Relaxed structures: Y2Si2O7

One point defect at a time was put into Y2Si2O7: Si vacancy; O interstitial; Y interstitial. The perfect cell has 33 atoms. Its lattice was held, and the atoms relaxed.

A neutral Si vacancy in Y2Si2O7 (C2/m), 33-atom cell, spin-polarized, relaxed in PBE:
32
Lattice="0 -5.9243 4.6759 -4.5323 -4.4507 -4.6759 4.5323 -4.4507 -4.6759" pbc="T T T"
Si 0 -10.026 -7.446
O 0 -8.464 -6.953
Si 0 -6.855 -6.603
O 0 -10.931 -6.078
O -1.351 -6.533 -5.715
O 1.351 -6.533 -5.715
Y -2.748 -7.914 -4.592
Y 2.748 -7.914 -4.592
O -1.305 -9.306 -3.691
O 1.305 -9.306 -3.691
O -3.178 -5.857 -3.653
O 3.178 -5.857 -3.653
O 0 -12.009 -3.373
O 0 -4.962 -3.347
Si 0 -8.979 -2.747
O 0 -7.382 -2.343
Si 0 -5.785 -1.926
O 0 -9.872 -1.377
O 0 -2.969 -1.328
O -2.667 -8.731 -1.192
O 2.667 -8.731 -1.192
O -1.331 -5.466 -1.001
O 1.331 -5.466 -1.001
Y -1.766 -10.401 -0.073
Y 1.766 -10.401 -0.073
Y -2.779 -6.893 0.005
Y 2.779 -6.893 0.005
O -1.354 -8.318 1.029
O 1.354 -8.318 1.029
O 0 -3.974 1.414
Si 0 -8.065 1.921
O 0 -6.608 2.721

A neutral O interstitial in Y2Si2O7 (C2/m), 33-atom cell, relaxed in PBE:
34
Lattice="0 -5.9243 4.6759 -4.5323 -4.4507 -4.6759 4.5323 -4.4507 -4.6759" pbc="T T T"
Si 0.045 -9.969 -7.447
O 0.006 -8.381 -7.011
Si 0.014 -6.783 -6.613
O 0.047 -10.828 -6.049
O -1.335 -6.467 -5.721
O 1.36 -6.479 -5.709
Y 2.825 -7.868 -4.764
Y -2.711 -7.861 -4.604
Y 1.748 -4.44 -4.633
O -1.163 -9.27 -3.78
O 1.49 -9.293 -3.661
O -3.13 -5.795 -3.66
O 3.234 -5.833 -3.678
O 0.007 -11.884 -3.35
O 0.011 -4.96 -3.344
Si 0.125 -8.982 -2.789
O 0.147 -7.385 -2.368
Si 0.059 -5.798 -1.931
O -2.312 -8.599 -1.519
O 0.115 -9.837 -1.389
O 0.09 -2.875 -1.324
O 3.015 -8.919 -1.107
O -1.289 -5.504 -1.041
O 1.4 -5.444 -1.037
O -3.557 -9.033 -0.818
Y -1.681 -10.316 -0.074
Y -2.737 -6.884 -0.003
Y 2.822 -6.859 -0.028
O 1.347 -8.248 1.014
O -1.38 -8.365 1.104
O -0.004 -3.976 1.322
Si 0.001 -8.02 1.921
O -0.126 -6.408 2.293
Si -0.235 -4.837 2.658

A neutral Y interstitial in Y2Si2O7 (C2/m), 33-atom cell, spin-polarized, relaxed in PBE:
34
Lattice="0 -5.9243 4.6759 -4.5323 -4.4507 -4.6759 4.5323 -4.4507 -4.6759" pbc="T T T"
Si -0.14 -9.856 -7.281
O -0.454 -8.37 -6.609
Si 0 -6.753 -6.582
O 0.06 -10.859 -5.994
O -1.399 -6.204 -5.965
O 1.335 -6.528 -5.68
Y -2.447 -8.058 -5.315
Y 2.924 -7.829 -4.74
Y -1.766 -4.451 -4.676
Y 1.74 -4.451 -4.676
O -1.288 -9.364 -3.642
O 1.424 -9.069 -3.647
O 3.165 -5.814 -3.604
O 0.177 -12.155 -3.429
O -3.253 -5.389 -3.366
O 0.101 -5.003 -3.294
Si 0.059 -8.985 -2.77
Y -2.557 -7.413 -2.338
O -0.182 -7.413 -2.338
Si 0.059 -5.841 -1.906
O 0.101 -9.823 -1.382
O -3.253 -9.437 -1.31
O 0.177 -2.67 -1.247
O 3.165 -9.012 -1.072
O 1.424 -5.756 -1.029
O -1.288 -5.462 -1.034
Y 2.924 -6.997 0.064
Y -2.447 -6.767 0.639
O 1.335 -8.298 1.004
O -1.399 -8.622 1.289
O 0.06 -3.967 1.318
Si 0 -8.073 1.906
O -0.454 -6.455 1.933
Si -0.14 -4.969 2.605
